Relaxed structures from a DFT study of Ru on Sr's site in SrTiO3 (Pm-3m)

They can include metastable forms and reference structures, such as a clean host or a free molecule. Learned potentials proposed many of the starting structures, and made any amorphous part.

A periodic cell (36 O, 12 Sr and 12 Ti atoms), relaxed in DD-RSH-CAM:
60
Lattice="3.9067 7.8133 3.9067 3.9067 3.9067 -7.8133 -3.9067 7.8133 -3.9067" pbc="T T T"
Ti 1.897 9.759 -9.811
O 1.911 11.719 -9.803
Ti 1.902 13.669 -9.796
Sr 3.864 7.816 -7.844
O 1.955 9.806 -7.802
Sr -0.048 11.723 -7.836
Sr 3.864 11.722 -7.843
O 1.955 13.628 -7.812
Sr 3.856 15.626 -7.847
Ti 1.904 5.862 -5.903
O 3.913 5.905 -5.859
O 1.912 7.811 -5.896
O 3.915 9.719 -5.858
Ti -2.009 9.776 -5.887
O 0.008 9.809 -5.86
Ti 1.901 9.774 -5.907
Ti 5.808 9.761 -5.892
O 5.821 11.719 -5.891
O 0.013 13.624 -5.859
Ti 1.895 13.675 -5.895
O 3.919 13.718 -5.857
Ti 5.803 13.672 -5.907
O 1.912 15.62 -5.901
O 3.917 17.532 -5.86
O 2.002 3.902 -5.818
O -1.901 7.806 -5.821
O 2.003 11.716 -5.815
O 1.955 5.893 -3.898
Sr -0.037 7.817 -3.94
Sr 3.861 7.815 -3.941
O 1.952 9.725 -3.893
O -1.952 9.802 -3.907
O 5.861 9.799 -3.905
Sr -0.052 11.723 -3.938
Sr 3.868 11.724 -3.939
Sr 7.765 11.721 -3.937
O 5.861 13.636 -3.894
O 1.952 13.706 -3.901
Sr 3.861 15.63 -3.939
O 1.954 17.538 -3.91
O 1.908 3.898 -1.991
Ti 1.896 5.876 -1.99
O 0.005 9.716 -1.95
Ti 1.899 9.778 -2.002
O 3.913 9.807 -1.954
Ti 5.802 9.774 -1.98
O 1.909 11.713 -1.988
O 3.913 13.626 -1.951
O 0.009 13.715 -1.953
Ti 1.904 13.688 -1.993
O -1.901 3.907 -1.909
O 0.011 5.907 -1.949
O 2.005 7.806 -1.91
O -1.908 11.718 -1.917
O 1.955 5.818 0.006
Sr 3.86 7.819 -0.025
O 1.955 9.803 0.013
Sr 3.863 11.726 -0.031
O 1.955 13.631 0.009
O 3.918 9.72 1.954

A periodic cell (36 O, 1 Ru, 11 Sr and 12 Ti atoms, charge +2, net moment 2 μB), relaxed in HSE06:
60
Lattice="3.9067 7.8133 3.9067 3.9067 3.9067 -7.8133 -3.9067 7.8133 -3.9067" pbc="T T T"
O 1.94 11.733 -9.778
O 2.124 7.778 -9.587
Sr 3.851 11.741 -7.868
Sr 3.893 7.746 -7.825
O 1.989 9.869 -7.776
Sr 0.016 11.719 -7.796
O 2.022 13.598 -7.769
O 1.868 7.753 -6.024
O 5.738 11.724 -5.973
O 1.88 15.679 -5.997
Ti 5.75 9.633 -5.931
Ti 1.914 9.756 -5.94
O 0.023 9.892 -5.856
O 0.016 13.597 -5.89
Ti 1.895 13.688 -5.926
Ti 2.012 5.821 -5.791
O 3.953 6.009 -5.751
O -1.649 7.836 -5.755
O 3.937 9.615 -5.827
Ti -1.93 9.687 -5.834
O 2.07 11.723 -5.764
O 3.952 13.801 -5.757
O 3.952 17.462 -5.789
O 2.046 3.912 -5.558
Sr 0.034 11.696 -3.974
O -1.836 5.737 -3.854
O 1.92 5.988 -3.888
Sr 0.019 7.814 -3.882
Sr 3.846 7.793 -3.855
O 1.955 9.674 -3.891
O -1.895 9.92 -3.853
O 5.978 10.17 -3.899
Sr 3.816 11.715 -3.91
O 6.074 13.211 -3.89
O 1.883 13.803 -3.858
Sr 3.865 15.669 -3.916
O 1.919 17.461 -3.858
O 1.812 3.892 -2.029
Ti 1.874 5.819 -1.957
Ti -2.021 5.934 -2.028
Ti -1.985 9.711 -2.005
Ti 1.898 9.761 -2.016
O 3.938 9.891 -1.984
O 1.784 11.792 -2.03
O 3.946 13.539 -2.026
Ti 2.055 13.71 -1.988
O 0.043 5.96 -1.877
O 0.028 9.69 -1.924
Ti 5.843 9.836 -1.901
O 2.048 7.84 -1.829
O -1.777 11.771 -1.777
O 0.012 14.149 -1.736
Sr 3.916 7.822 -0.096
O 2.041 5.751 0.048
O 1.99 9.922 0.036
Sr 3.915 11.744 -0.042
Sr -0.012 11.801 -0.011
Ti 1.865 9.911 1.846
O 3.915 9.376 2.077
Ru 3.176 7.812 3.175

A periodic cell (36 O, 1 Ru, 11 Sr and 12 Ti atoms, charge +2, net moment 2 μB), relaxed in DD-RSH-CAM:
60
Lattice="3.9067 7.8133 3.9067 3.9067 3.9067 -7.8133 -3.9067 7.8133 -3.9067" pbc="T T T"
Ti 1.89 9.83 -9.828
Sr 3.839 11.729 -7.876
Sr 3.886 7.742 -7.829
O 1.983 9.835 -7.783
Sr 0.021 11.721 -7.786
O 2.016 13.595 -7.776
O 1.881 7.728 -6.019
O 1.886 15.644 -5.992
Ti 5.744 9.624 -5.936
Ti 1.918 9.777 -5.932
O 0.026 9.858 -5.86
O 0.018 13.587 -5.883
Ti 1.896 13.71 -5.918
Ti 2.01 5.831 -5.789
O 3.957 5.981 -5.76
O -1.654 7.812 -5.777
O 3.934 9.613 -5.835
Ti -1.928 9.698 -5.823
O 2.064 11.695 -5.78
O 3.953 13.776 -5.776
O 3.954 17.455 -5.797
O 2.041 3.889 -5.567
Sr 0.036 11.691 -3.97
O -1.842 5.737 -3.857
O 1.933 5.956 -3.893
Sr 0.015 7.812 -3.884
Sr 3.843 7.789 -3.853
O 1.955 9.674 -3.899
O -1.888 9.89 -3.859
O 5.978 10.158 -3.912
Sr 3.812 11.717 -3.903
O 6.073 13.194 -3.903
O 1.895 13.77 -3.861
Sr 3.864 15.671 -3.913
O 1.926 17.452 -3.866
O 1.826 3.862 -2.016
O -1.949 7.815 -1.954
Ti -1.984 9.699 -1.993
Ti 1.902 9.776 -2.016
O 3.943 9.864 -1.986
O 1.805 11.765 -2.023
O 3.949 13.531 -2.017
Ti 2.06 13.727 -1.971
Ti 1.881 5.835 -1.949
O 0.047 5.935 -1.891
O 0.034 9.684 -1.931
Ti 5.851 9.854 -1.889
O -1.794 3.854 -1.795
O 2.036 7.815 -1.85
O -1.786 11.765 -1.795
O 0.005 14.135 -1.746
Sr 3.92 7.821 -0.102
O 2.029 5.743 0.041
O 1.992 9.892 0.027
Sr 3.913 11.748 -0.039
Sr -0.017 11.798 -0.023
O 1.843 7.807 1.838
Ti 1.859 9.894 1.836
O 3.92 9.361 2.081
Ru 3.174 7.797 3.171

A periodic cell (36 O, 1 Ru, 11 Sr and 12 Ti atoms, charge +3, atomic moments summing to 1 μB), relaxed in r2SCAN:
60
Lattice="3.9067 7.8133 3.9067 3.9067 3.9067 -7.8133 -3.9067 7.8133 -3.9067" pbc="T T T"
Ti 1.903 9.851 -9.8
Ti 1.974 13.697 -9.705
O 1.966 11.688 -9.542
O 1.906 13.844 -7.86
Ru 3.504 4.813 -7.802
O 2.059 6.088 -7.817
Sr 3.903 7.964 -7.798
O 1.92 9.602 -7.763
Sr 0.022 11.723 -7.837
Sr 3.861 11.721 -7.846
O 3.87 5.84 -6
O 1.908 11.718 -6.033
Ti -1.92 9.812 -5.931
Ti 1.964 9.82 -5.871
O 3.946 9.875 -5.858
O 3.919 13.59 -5.881
Ti 5.903 9.762 -5.798
Ti 1.896 13.647 -5.789
O -0.004 13.666 -5.849
O 3.917 17.46 -5.775
Ti 1.877 5.958 -5.713
O -0.041 9.763 -5.705
O 1.945 15.624 -5.681
O 1.933 7.805 -5.643
O 6.148 11.757 -5.319
O 1.924 2.197 -3.891
Sr -0.062 3.956 -3.885
O 1.983 5.593 -3.909
O -1.899 5.954 -3.902
Sr -0.07 7.835 -3.869
Sr 3.886 7.84 -3.866
O -2.419 9.241 -3.922
O 5.85 9.432 -3.909
O 2.02 9.933 -3.905
Sr 3.914 11.733 -3.905
Sr 0.045 11.762 -3.887
O 1.975 13.504 -3.926
Sr 3.917 15.626 -3.922
O 6.267 11.778 -2.549
O 2.059 15.586 -2.194
O 1.979 7.802 -2.14
O -0.059 9.734 -2.096
Ti 5.92 9.683 -2.038
Ti 2.009 9.819 -2.029
O 3.971 9.885 -1.951
O 3.957 13.528 -1.976
O 0.02 13.605 -2.01
O 0.003 5.862 -1.924
Ti 1.927 5.915 -1.868
Ti 1.891 13.746 -1.913
O -0.022 1.856 -1.806
O 1.916 11.672 -1.79
O 1.931 3.866 -1.674
O 1.956 6.127 0.047
Sr 3.939 7.822 0.033
O 1.97 9.528 -0.001
Sr 0.019 11.756 -0.044
O 1.935 3.886 1.714
Ti 1.86 9.828 1.82
O 1.974 11.671 1.794

A periodic cell (36 O, 1 Ru, 11 Sr and 12 Ti atoms, charge +1, atomic moments summing to 1 μB), relaxed in r2SCAN:
60
Lattice="3.9067 7.8133 3.9067 3.9067 3.9067 -7.8133 -3.9067 7.8133 -3.9067" pbc="T T T"
Ti 1.895 9.824 -9.817
O 0.008 9.677 -9.592
O 2.014 11.702 -9.646
O 2.079 9.663 -7.813
Sr 0.006 11.688 -7.843
Sr 3.865 11.699 -7.846
O 1.741 13.751 -7.847
O 3.915 5.729 -6.267
O 3.912 13.647 -6.058
O 0.02 9.747 -6.012
O 1.947 11.713 -5.959
Ti 1.948 9.795 -5.901
Ti 1.897 13.675 -5.865
Ti 1.887 5.911 -5.76
O 2.022 7.79 -5.755
Ti -1.93 9.744 -5.81
Ti 5.852 9.739 -5.805
O 0.029 5.822 -5.699
O 3.92 9.817 -5.749
O -0.004 13.654 -5.719
O 1.951 15.604 -5.745
O 5.974 11.712 -5.552
O 2.139 5.714 -3.927
Sr -0.026 7.808 -3.89
Sr 3.903 7.847 -3.867
O 5.933 9.548 -3.896
O -1.647 9.716 -3.903
O 1.839 9.842 -3.905
Sr 0.007 11.722 -3.91
Sr 3.848 11.717 -3.893
Ru 7.066 12.406 -3.903
O 2.087 13.567 -3.911
O 5.647 13.761 -3.909
Sr 3.868 15.631 -3.905
O 5.978 11.707 -2.238
O 0.02 5.858 -2.077
O 1.965 7.8 -2.07
O 3.924 9.789 -2.063
O 0.005 13.59 -2.095
O 2.024 15.604 -2.087
Ti -1.937 9.746 -1.998
Ti 5.859 9.744 -1.964
Ti 1.95 9.776 -1.992
Ti 1.929 5.862 -1.899
Ti 1.879 13.703 -1.924
O 1.915 3.888 -1.839
O 0.017 9.771 -1.765
O 1.975 11.695 -1.849
O 0.012 1.813 -1.554
Sr -0.001 3.972 -0.008
O 1.841 6.008 0.029
Sr 3.928 7.781 0.038
O 2.156 9.605 0.031
O 5.696 9.89 0.013
Sr -0.02 11.749 -0.029
Sr 3.87 11.745 0.002
O 1.865 13.71 0.004
O 1.897 3.883 1.853
Ti 1.876 9.819 1.851
O 2.016 11.68 1.851
